Relaxed structures: KP

Films of KP with (100) faces were cut to different thicknesses. Each has the bulk's composition, and bare surfaces. The in-plane lattice was held at the bulk's, and all atoms relaxed.

KP (P212121), relaxed in r2SCAN:
{"group": "P2_12_12_1", "cell": {"a": 6.032, "b": 6.533, "c": 11.332}, "sites": [["K", "4a", 0.0997, 0.1176, 0.4155], ["K", "4a", 0.1682, 0.3488, 0.781], ["P", "4a", 0.0925, 0.5811, 0.5287], ["P", "4a", 0.169, 0.1872, 0.1016]]}

The (100) surface of KP (P212121), 6.0 Å film, relaxed in r2SCAN:
16
Lattice="6.5324 0 0 0 11.3321 0 0 0 17.8843" pbc="T T F"
K 4.208 2.484 6.241
K 5.578 6.695 6.275
P 2.595 5.215 6.564
P 5.485 9.796 7.304
K 2.246 8.405 7.573
P 1.076 4.717 7.962
P 4.105 11.192 8.071
K 0.837 0.884 8.425
K 4.103 4.782 9.459
P 0.838 5.806 9.813
P 4.342 0.949 9.923
K 5.512 8.593 10.311
P 2.219 7.202 10.58
P 5.861 0.451 11.32
K 0.942 3.182 11.644
K 2.312 10.304 11.609

The (100) surface of KP (P212121), 6.0 Å film, relaxed in PBEsol:
16
Lattice="6.4789 0 0 0 11.2091 0 0 0 17.8843" pbc="T T F"
K 4.122 2.451 6.275
K 5.537 6.616 6.296
P 2.611 5.18 6.568
P 5.445 9.673 7.3
K 2.239 8.3 7.599
P 1.081 4.661 7.948
P 4.066 11.065 8.08
K 0.816 0.842 8.43
K 4.055 4.763 9.454
P 0.827 5.748 9.804
P 4.32 0.944 9.937
K 5.478 8.513 10.286
P 2.206 7.14 10.584
P 5.85 0.424 11.316
K 0.882 3.154 11.609
K 2.297 10.198 11.588

The (100) surface of KP (P212121), 9.0 Å film, relaxed in r2SCAN:
24
Lattice="6.5324 0 0 0 11.3321 0 0 0 20.8897" pbc="T T F"
K 3.941 2.123 6.405
K 5.583 6.752 6.363
P 2.68 5.176 6.548
P 4.932 10.185 7.157
K 2.228 8.304 7.673
P 1.161 4.609 7.907
K 0.535 0.864 8.318
P 3.608 11.112 8.579
K 4.146 4.654 9.414
P 0.584 6.059 9.459
P 4.338 1.296 10.024
K 5.365 8.783 10.028
K 1.167 3.116 10.862
P 2.195 6.962 10.866
P 5.948 0.393 11.43
K 2.387 10.32 11.476
P 2.924 5.446 12.311
K 5.997 6.531 12.572
P 5.372 10.275 12.982
K 4.305 2.638 13.216
P 1.601 4.519 13.733
P 3.852 10.842 14.342
K 0.95 1.086 14.527
K 2.592 7.789 14.484

The (100) surface of KP (P212121), 9.0 Å film, relaxed in PBEsol:
24
Lattice="6.4789 0 0 0 11.2091 0 0 0 20.8897" pbc="T T F"
K 3.897 2.096 6.429
K 5.53 6.679 6.419
P 2.688 5.108 6.579
P 4.875 10.067 7.166
K 2.216 8.196 7.685
P 1.149 4.55 7.924
K 0.508 0.844 8.32
P 3.552 10.998 8.586
K 4.118 4.607 9.425
P 0.577 6.011 9.473
P 4.294 1.3 10.031
K 5.314 8.703 10.023
K 1.165 3.099 10.867
P 2.185 6.905 10.858
P 5.902 0.406 11.416
K 2.361 10.212 11.465
P 2.927 5.393 12.304
K 5.971 6.449 12.569
P 5.33 10.154 12.966
K 4.263 2.591 13.205
P 1.604 4.462 13.724
P 3.791 10.712 14.311
K 0.949 1.074 14.471
K 2.582 7.701 14.461

The (100) surface of KP (P212121), 12.0 Å film, relaxed in r2SCAN:
32
Lattice="6.5324 0 0 0 11.3321 0 0 0 23.8951" pbc="T T F"
K 4.215 2.147 6.307
K 5.633 6.758 6.357
P 2.766 5.124 6.584
P 5.173 10.085 7.126
K 2.305 8.301 7.657
P 1.161 4.583 7.851
K 0.729 0.85 8.242
P 3.815 11.135 8.44
K 4.105 4.605 9.463
P 0.588 6.01 9.464
K 5.489 8.802 10.022
P 4.581 1.165 10.05
K 0.995 3.149 10.904
P 2.105 6.895 10.85
K 2.532 10.408 11.387
P 6.067 0.317 11.499
P 2.801 5.349 12.396
K 5.798 6.591 12.508
K 4.261 2.517 12.991
P 5.371 10.103 13.045
P 1.315 4.501 13.845
K 2.222 8.196 13.873
K 0.838 1.061 14.432
P 3.854 10.989 14.431
P 0.549 5.863 15.455
K 3.995 4.816 15.653
P 4.428 1.083 16.044
K 5.571 8.698 16.238
P 1.906 6.913 16.769
P 6.033 0.542 17.312
K 2.367 10.24 17.538
K 0.949 3.52 17.588

The (100) surface of KP (P212121), 12.0 Å film, relaxed in PBEsol:
32
Lattice="6.4789 0 0 0 11.2091 0 0 0 23.8951" pbc="T T F"
K 4.158 2.132 6.337
K 5.585 6.688 6.408
P 2.772 5.07 6.612
P 5.119 9.977 7.133
K 2.302 8.197 7.684
P 1.153 4.528 7.866
K 0.708 0.833 8.244
P 3.77 11.027 8.454
K 4.065 4.564 9.479
P 0.578 5.959 9.473
K 5.456 8.727 10.015
P 4.549 1.172 10.058
K 0.975 3.129 10.911
P 2.093 6.839 10.863
K 2.52 10.304 11.383
P 6.03 0.317 11.506
P 2.79 5.287 12.389
K 5.759 6.509 12.512
K 4.214 2.475 12.984
P 5.332 9.974 13.032
P 1.309 4.433 13.837
K 2.216 8.087 13.88
K 0.825 1.04 14.416
P 3.817 10.855 14.423
P 0.53 5.787 15.441
K 3.948 4.772 15.651
P 4.393 1.077 16.029
K 5.542 8.617 16.212
P 1.88 6.837 16.762
P 6.011 0.534 17.283
K 2.346 10.125 17.487
K 0.919 3.472 17.559

The (100) surface of KP (P212121), 15.0 Å film, relaxed in r2SCAN:
40
Lattice="6.5324 0 0 0 11.3321 0 0 0 26.9005" pbc="T T F"
K 3.867 2.112 6.31
K 5.449 6.758 6.351
P 2.571 5.159 6.568
P 4.885 10.129 7.103
K 2.079 8.301 7.626
P 1.02 4.615 7.901
K 0.441 0.876 8.261
P 3.508 11.1 8.452
K 4.032 4.615 9.422
P 0.501 6.051 9.524
P 4.256 1.203 9.997
K 5.189 8.78 10.007
K 0.938 3.175 10.924
P 2.102 6.912 10.852
P 5.823 0.36 11.392
K 2.245 10.389 11.376
P 2.814 5.382 12.379
K 5.889 6.623 12.547
K 4.078 2.469 12.978
P 5.126 10.238 12.982
P 1.407 4.572 13.918
K 2.455 8.135 13.923
K 0.643 0.957 14.354
P 3.718 11.048 14.521
K 4.288 4.722 15.524
P 0.709 6.027 15.509
P 4.43 1.246 16.048
K 5.595 8.842 15.976
K 1.343 3.114 16.894
P 2.276 6.869 16.903
P 6.031 0.385 17.377
K 2.5 10.281 17.479
P 3.024 5.434 18.448
K 6.092 6.542 18.64
P 5.513 10.281 19
K 4.454 2.635 19.275
P 1.648 4.463 19.798
P 3.962 10.825 20.332
K 1.083 1.092 20.55
K 2.666 7.778 20.59

The (100) surface of KP (P212121), 15.0 Å film, relaxed in PBEsol:
40
Lattice="6.4789 0 0 0 11.2091 0 0 0 26.9005" pbc="T T F"
K 3.813 2.09 6.344
K 5.397 6.685 6.409
P 2.577 5.098 6.603
P 4.828 10.016 7.111
K 2.072 8.193 7.648
P 1.01 4.56 7.926
K 0.414 0.853 8.269
P 3.455 10.983 8.466
K 3.999 4.569 9.444
P 0.497 6 9.543
P 4.211 1.206 10.004
K 5.142 8.696 10.003
K 0.927 3.151 10.939
P 2.1 6.855 10.869
P 5.775 0.361 11.395
K 2.219 10.278 11.369
P 2.811 5.318 12.382
K 5.86 6.542 12.556
K 4.03 2.425 12.973
P 5.071 10.115 12.976
P 1.408 4.51 13.924
K 2.449 8.029 13.927
K 0.619 0.937 14.345
P 3.668 10.923 14.518
K 4.259 4.674 15.531
P 0.704 5.965 15.506
P 4.379 1.25 16.031
K 5.552 8.756 15.961
K 1.337 3.092 16.898
P 2.268 6.811 16.896
P 5.982 0.396 17.357
K 2.48 10.174 17.456
P 3.024 5.379 18.434
K 6.065 6.458 18.631
P 5.469 10.165 18.974
K 4.407 2.589 19.253
P 1.651 4.411 19.789
P 3.902 10.702 20.297
K 1.082 1.081 20.491
K 2.666 7.695 20.557
